YHfNbO6 (P-31c)

This crystal was built from LaHfNbO6 (P-31c) by replacing La by Y.

Structure relaxed by r2SCAN in our DFT code. Also run on that structure: the hybrid HSE06 (our DFT code). Relaxed separately: PBEsol (our DFT code).

Computing times, on virtual CPUs of a shared AMD EPYC server
Method | k-points | One run
r2SCAN (our DFT code) | 5×5×2 | 38 s on 1 CPU
PBEsol (our DFT code) | 5×5×2 | 21 s on 1 CPU
mBJ (VASP) | 5×5×2 | not given
HSE06 (our DFT code) | 3×3×1 | 32 s on 1 CPU
DD-RSH-CAM (our DFT code) | 3×3×1 | 46 s on 1 CPU
HSE06+BSE (VASP) | 5×5×2 | not given
One run is the wall time to compute the 18-atom cell from scratch, at fixed geometry with those k-points, plus any analysis of its bands, orbitals and charges, which differs between methods. One run of DD-RSH-CAM (our DFT code) leaves out the run for its permittivity. The time of a method with +BSE in its name includes its semilocal bands and screening, but not the run whose gap it borrows.

A static permittivity above about 25 can be sensitive to the pseudopotential for Hf. Programs then differ by 10 to 40%, and two that agree can share an error.

Property | r2SCAN | HSE06 | PBEsol
Band gap (eV) | 4.15 | 5.23 | 3.67
Formation energy (eV/atom) | −3.481 | n/a | −3.258
Volume per atom (Å³) | 13.15 | n/a | 12.98
Mean static permittivity | 27.9 | n/a | 29.5
Bulk modulus (GPa) | n/a | n/a | 157
Harmonic-mean electron mass (m_e) | 1.617 | n/a | 1.413

In r2SCAN the gap is nearly direct; the valence edge is mainly O p; the conduction edge is mainly Nb d. The hybrid DD-RSH-CAM in our DFT code disagrees on the band gap, giving 6.54 eV. Excitons were added by the Bethe-Salpeter equation (HSE06+BSE, in VASP), on r2SCAN bands moved rigidly to the gap of HSE06. In tests, such excitons' binding energies lay 10 to 90% above those of published calculations. The ions are held still. In a polar crystal their screening weakens the real binding, at times severalfold if it is well under 1 eV. The equation's k-mesh and limited bands can put its refractive index 5% off, or 10% near the absorption edge. HSE06's gap is often 1 to 3 eV too narrow in a wide-gap crystal, and about 1 eV in a thin film, which puts the excitons too low by as much, and an index up to 15% too high. In HSE06+BSE, the lowest direct exciton's binding energy is 1.10 eV, the lowest bright exciton's energy is 4.27 eV and the mean refractive index at 589 nm is 2.16. The binding energy counts from the smallest direct gap, and that exciton is dark or weak.

At 0 K, r2SCAN finds no imaginary vibration at the zone centre.

The crystal is trigonal (P-31c). Its primitive cell in fractional coordinates:
a, b, c = 5.339, 5.339, 9.584 Å; α, β, γ = 90°, 90°, 120°
O 0.0121 0.3612 0.6373
O 0.9879 0.6388 0.3627
O 0.6388 0.651 0.6373
O 0.3612 0.349 0.3627
O 0.349 0.9879 0.6373
O 0.651 0.0121 0.3627
O 0.6388 0.9879 0.8627
O 0.3612 0.0121 0.1373
O 0.349 0.3612 0.8627
O 0.651 0.6388 0.1373
O 0.0121 0.651 0.8627
O 0.9879 0.349 0.1373
Nb 0.6667 0.3333 0.25
Nb 0.3333 0.6667 0.75
Y 0 0 0
Y 0 0 0.5
Hf 0.3333 0.6667 0.25
Hf 0.6667 0.3333 0.75